Relaxed structures: Al3B3As4Sb2

In Al3B3As4Sb2, every Al atom was replaced by Ga or In. Each began in the structure of Al3B3As4Sb2, and the atoms and the lattice relaxed within its symmetry.

Al3B3As4Sb2 (P3m1), relaxed in PBEsol (our DFT code):
{"group": "P3m1", "cell": {"a": 3.771, "c": 19.166}, "sites": [["Al", "1b", "1/3", "2/3", 0.6655], ["Al", "1c", "2/3", "1/3", 0.3179], ["Al", "1c", "2/3", "1/3", 0.8426], ["As", "1a", 0, 0, 0.8926], ["As", "1b", "1/3", "2/3", 0.5366], ["As", "1c", "2/3", "1/3", 0.1898], ["As", "1c", "2/3", "1/3", 0.7156], ["B", "1a", 0, 0, 0.0012], ["B", "1a", 0, 0, 0.5047], ["B", "1b", "1/3", "2/3", 0.1577], ["Sb", "1a", 0, 0, 0.3863], ["Sb", "1b", "1/3", "2/3", 0.0394]]}

Al3B3As4Sb2 (P3m1), relaxed in TM (VASP):
{"group": "P3m1", "cell": {"a": 3.758, "c": 19.148}, "sites": [["Al", "1b", "1/3", "2/3", 0.6655], ["Al", "1c", "2/3", "1/3", 0.3174], ["Al", "1c", "2/3", "1/3", 0.8424], ["As", "1a", 0, 0, 0.8925], ["As", "1b", "1/3", "2/3", 0.5369], ["As", "1c", "2/3", "1/3", 0.1897], ["As", "1c", "2/3", "1/3", 0.7157], ["B", "1a", 0, 0, 0.0012], ["B", "1a", 0, 0, 0.5052], ["B", "1b", "1/3", "2/3", 0.1577], ["Sb", "1a", 0, 0, 0.3865], ["Sb", "1b", "1/3", "2/3", 0.0393]]}

Ga3B3As4Sb2 (P3m1), relaxed in PBEsol (our DFT code):
{"group": "P3m1", "cell": {"a": 3.775, "c": 18.984}, "sites": [["As", "1a", 0, 0, 0.8918], ["As", "1b", "1/3", "2/3", 0.5365], ["As", "1c", "2/3", "1/3", 0.1911], ["As", "1c", "2/3", "1/3", 0.7149], ["B", "1a", 0, 0, 0.0009], ["B", "1a", 0, 0, 0.5044], ["B", "1b", "1/3", "2/3", 0.1591], ["Ga", "1b", "1/3", "2/3", 0.6655], ["Ga", "1c", "2/3", "1/3", 0.3188], ["Ga", "1c", "2/3", "1/3", 0.8424], ["Sb", "1a", 0, 0, 0.385], ["Sb", "1b", "1/3", "2/3", 0.0396]]}

Ga3B3As4Sb2 (P3m1), relaxed in TM (VASP):
{"group": "P3m1", "cell": {"a": 3.763, "c": 18.995}, "sites": [["As", "1a", 0, 0, 0.8915], ["As", "1b", "1/3", "2/3", 0.5365], ["As", "1c", "2/3", "1/3", 0.1918], ["As", "1c", "2/3", "1/3", 0.7141], ["B", "1a", 0, 0, 0.001], ["B", "1a", 0, 0, 0.5053], ["B", "1b", "1/3", "2/3", 0.1598], ["Ga", "1b", "1/3", "2/3", 0.6644], ["Ga", "1c", "2/3", "1/3", 0.3193], ["Ga", "1c", "2/3", "1/3", 0.8407], ["Sb", "1a", 0, 0, 0.386], ["Sb", "1b", "1/3", "2/3", 0.0398]]}

In3B3As4Sb2 (P3m1), unstable to distortion according to a learned potential, relaxed in PBEsol (our DFT code):
{"group": "P3m1", "cell": {"a": 3.874, "c": 20.262}, "sites": [["As", "1a", 0, 0, 0.9051], ["As", "1b", "1/3", "2/3", 0.53], ["As", "1c", "2/3", "1/3", 0.1826], ["As", "1c", "2/3", "1/3", 0.7191], ["B", "1a", 0, 0, 0.0068], ["B", "1a", 0, 0, 0.5016], ["B", "1b", "1/3", "2/3", 0.1542], ["In", "1b", "1/3", "2/3", 0.6599], ["In", "1c", "2/3", "1/3", 0.3124], ["In", "1c", "2/3", "1/3", 0.846], ["Sb", "1a", 0, 0, 0.3901], ["Sb", "1b", "1/3", "2/3", 0.0422]]}

Ga3B3As4Sb2 (P3m1), held on the lattice of Al3B3As4Sb2, relaxed in r2SCAN (our DFT code):
{"group": "P3m1", "cell": {"a": 3.81, "c": 19.086}, "sites": [["As", "1a", 0, 0, 0.891], ["As", "1b", "1/3", "2/3", 0.5367], ["As", "1c", "2/3", "1/3", 0.1929], ["As", "1c", "2/3", "1/3", 0.7144], ["B", "1a", 0, 0, 0.0004], ["B", "1a", 0, 0, 0.5033], ["B", "1b", "1/3", "2/3", 0.1594], ["Ga", "1b", "1/3", "2/3", 0.6659], ["Ga", "1c", "2/3", "1/3", 0.3205], ["Ga", "1c", "2/3", "1/3", 0.8424], ["Sb", "1a", 0, 0, 0.3836], ["Sb", "1b", "1/3", "2/3", 0.0395]]}

Ga3B3As4Sb2 (P3m1), held on the lattice of Al3B3As4Sb2, relaxed in PBEsol (our DFT code):
{"group": "P3m1", "cell": {"a": 3.771, "c": 19.161}, "sites": [["As", "1a", 0, 0, 0.8921], ["As", "1b", "1/3", "2/3", 0.5366], ["As", "1c", "2/3", "1/3", 0.1911], ["As", "1c", "2/3", "1/3", 0.7152], ["B", "1a", 0, 0, 0.0007], ["B", "1a", 0, 0, 0.5042], ["B", "1b", "1/3", "2/3", 0.1587], ["Ga", "1b", "1/3", "2/3", 0.6654], ["Ga", "1c", "2/3", "1/3", 0.3186], ["Ga", "1c", "2/3", "1/3", 0.8424], ["Sb", "1a", 0, 0, 0.3852], ["Sb", "1b", "1/3", "2/3", 0.0396]]}
